Relaxed structures: InAl3N4

In InAl3N4, every In atom was replaced by Sc, Ga or Y. Each began in the structure of InAl3N4, and the atoms and the lattice relaxed within its symmetry.

GaAl3N4 (P3m1), held on the lattice of InAl3N4, relaxed in PBE (VASP):
{"group": "P3m1", "cell": {"a": 3.229, "c": 10.545}, "sites": [["Al", "1b", "1/3", "2/3", 0.5005], ["Al", "1c", "2/3", "1/3", 0.254], ["Al", "1c", "2/3", "1/3", 0.7465], ["Ga", "1b", "1/3", "2/3", 0.0007], ["N", "1b", "1/3", "2/3", 0.1961], ["N", "1b", "1/3", "2/3", 0.6875], ["N", "1c", "2/3", "1/3", 0.4412], ["N", "1c", "2/3", "1/3", 0.9335]]}
